Crystal record: Pd4AgAu3 (R-3m)

This crystal was built from PdAg (R-3m) by replacing 75% of the Ag by Au in an ordered pattern.

Method
Our DFT code relaxed the cell in r2SCAN, with our DFT code's soft PAW datasets, plane waves to 500 eV, Gaussian smearing of 0.1 eV. That geometry also served for RPA@r2SCAN (VASP). A copy was also relaxed with the hybrid HISS (our DFT code) and PBEsol (our DFT code).

Computing times, on virtual CPUs of a shared AMD EPYC server
Method | k-points | One run
r2SCAN (our DFT code) | 10×10×10 | 1.7 min on 1 CPU
PBEsol (our DFT code) | 10×10×10 | 64 s on 1 CPU
r2SCAN+rVV10 (VASP) | 10×10×10 | not given
HISS (our DFT code) | 8×8×8 | 49 s on 12 CPUs
RPA@r2SCAN (VASP) | n/a | not given
One run is the wall time to compute the 8-atom cell from scratch, at fixed geometry with those k-points, plus any analysis of its bands, orbitals and charges, which differs between methods. The RPA's time for a cell covers about twenty starts of its program, on the primitive cell and several k-meshes, which count as one run.

The RPA's numerical error is about 5 meV per atom in a crystal with a clear gap and 15 in one without, or at times three times that, so it doesn't resolve smaller differences. HISS tends to make a metal's bands too wide and its moments too large, so a GGA is often nearer to measurement. HISS is a doubly range-separated hybrid on PBE, with exact exchange only at middle range. The density of states is a broadened average over interpolated bands, and can be 20% or more from the value at the Fermi level itself.

Structure
The crystal is trigonal (R-3m). Its primitive cell in extended XYZ format, in Å:
8
Lattice="5.6807 0 0 2.8404 -4.9196 0 0 -3.2798 -4.6179" pbc="T T T"
Pd 0 0 0
Pd 1.42 -2.46 0
Pd 2.84 0 0
Pd 4.261 -2.46 0
Au 0 -1.64 -2.309
Au 1.42 -4.1 -2.309
Au 2.84 -1.64 -2.309
Ag 4.261 -4.1 -2.309

Properties
Method | Formation energy (eV/atom) | Volume per atom (Å³) | Bulk modulus (GPa) | Density of states within 0.4 eV of E_F (states/eV per atom)
r2SCAN | −0.091 | 16.13 | n/a | 0.67
HISS | n/a | 16.19 | n/a | 0.37
PBEsol | −0.068 | 15.67 | 182 | 0.76
RPA@r2SCAN | −0.089 | n/a | n/a | n/a

It has no band gap in r2SCAN, and the states at the Fermi level are mainly Pd d. It has none in HISS either.

Stability
At 0 K, r2SCAN finds no imaginary vibration at the zone centre. Its r2SCAN energy of mixing from PdAg and PdAu in the R-3m structure is −14 meV/atom. In RPA@r2SCAN (VASP), at the r2SCAN geometry, this crystal's energy of mixing from PdAg and PdAu in the R-3m structure is −5.6 meV/atom.